Relaxed structures: CrRhNi2

One point defect at a time was put into CrRhNi2: Ni vacancy (site 1 of 2); Ni vacancy (site 2 of 2). The perfect cell has 32 atoms. Its lattice was held, and the atoms relaxed.

A neutral Ni vacancy (site 1 of 2) in CrRhNi2 (F222), 32-atom cell, spin-polarized, relaxed in r2SCAN (doubtful):
{"group": "C222", "cell": {"a": 10.2, "b": 10.212, "c": 7.307}, "sites": [["Cr", "2a", 0, 0, 0], ["Cr", "2b", 0, 0.5, 0], ["Cr", "4f", 0.2457, 0, 0.5], ["Cr", "4h", 0, 0.2459, 0.5], ["Cr", "4k", 0.25, 0.25, 0.9935], ["Ni", "2c", 0, 0.5, 0.5], ["Ni", "4e", 0.2499, 0, 0], ["Ni", "4g", 0, 0.2509, 0], ["Ni", "4k", 0.25, 0.25, 0.4998], ["Ni", "8l", 0.1253, 0.375, 0.7482], ["Ni", "8l", 0.1261, 0.1262, 0.2446], ["Rh", "8l", 0.1223, 0.1229, 0.7481], ["Rh", "8l", 0.1253, 0.3749, 0.2497]]}

A neutral Ni vacancy (site 2 of 2) in CrRhNi2 (F222), 32-atom cell, spin-polarized, relaxed in r2SCAN (doubtful):
31
Lattice="7.2166 0.0042 0 -0.0042 -7.2166 0 0 0 -7.307" pbc="T T T"
Ni 1.786 -1.802 -7.298
Ni 5.43 -1.807 -7.297
Cr 0 -0.012 -7.303
Ni 1.799 -7.212 -5.481
Ni 5.409 -7.212 -5.48
Rh -0.003 -5.413 -5.48
Rh 3.608 -5.41 -5.512
Ni 1.801 -3.608 -5.48
Ni 5.414 -3.606 -5.479
Rh 3.608 -1.801 -5.48
Rh -0.001 -1.801 -5.449
Ni 3.598 -7.196 -3.663
Cr 1.809 -5.409 -3.654
Cr 5.398 -5.409 -3.657
Ni -0.001 -3.604 -3.652
Ni 3.607 -3.623 -3.662
Ni 7.211 -7.21 -3.647
Cr 1.832 -1.8 -3.631
Cr 5.377 -1.803 -3.625
Ni 3.606 -5.409 -1.826
Ni 7.207 -5.415 -1.827
Rh 1.82 -3.589 -1.827
Rh 5.394 -3.585 -1.829
Ni 0.001 -1.803 -1.827
Rh 1.825 -0.015 -1.824
Rh 5.39 -0.019 -1.827
Ni 1.806 -5.41 -0.001
Ni 5.411 -5.411 -0.006
Cr 0.001 -3.6 0.001
Cr 3.609 -3.577 -0.023
Cr 3.606 -0.032 -0.029
